Crystal record: Ru2AgSn4 (R-3m)

This crystal was built from Pt2AgSn4 (R-3m) by replacing Pt by Ru.

VASP relaxed the cell in r2SCAN, with PBE PAW potentials (Ru_pv, Ag, Sn_d), a 450 eV cutoff, Gaussian smearing of 0.1 eV. A copy was also relaxed with PBEsol (VASP), the machine-learned potential PET-MAD-S 1.6 and OFR2 (VASP).

Computing times, on virtual CPUs of a shared Intel Xeon server
Method | k-points | One run
r2SCAN (VASP) | 9×9×9 | 4.4 min on 4 CPUs
PBEsol (VASP) | 9×9×9 | 2.6 min on 2 CPUs
OFR2 (VASP) | 9×9×9 | 4 min on 2 CPUs
PET-MAD-S 1.6 | n/a | under 1 s on 1 CPU
One run is the wall time to compute the 7-atom cell from scratch, at fixed geometry with those k-points, plus any analysis of its bands, orbitals and charges, which differs between methods.

OFR2 is an orbital-free form of r2SCAN, made for metals, which takes the density's Laplacian in place of the kinetic energy density. The density of states is a broadened average over interpolated bands, and can be 20% or more from the value at the Fermi level itself.

The crystal is trigonal, R-3m (No. 166, hexagonal axes), with a = 4.256 Å, c = 28.615 Å. Its sites are Ag 3a (0, 0, 0); Sn 6c (0, 0, 0.1964), 6c (0, 0, 0.3924); Ru 6c (0, 0, 0.0978).

Property | r2SCAN | PBEsol | PET-MAD-S 1.6 | OFR2
Formation energy (eV/atom) | 0.023 | −0.016 | 0.027 | 0.009
Volume per atom (Å³) | 21.37 | 20.77 | 21.34 | 20.86
Bulk modulus (GPa) | n/a | n/a | 96 | n/a
Density of states at E_F (states/eV per atom) | 0.53 | 0.58 | n/a | 0.57

It has no band gap in r2SCAN, and the states at the Fermi level are mainly Ru d and Sn p.

At 0 K, PET-MAD-S 1.6 finds no imaginary vibration in a supercell of 28 atoms. In r2SCAN it is unstable against its elements.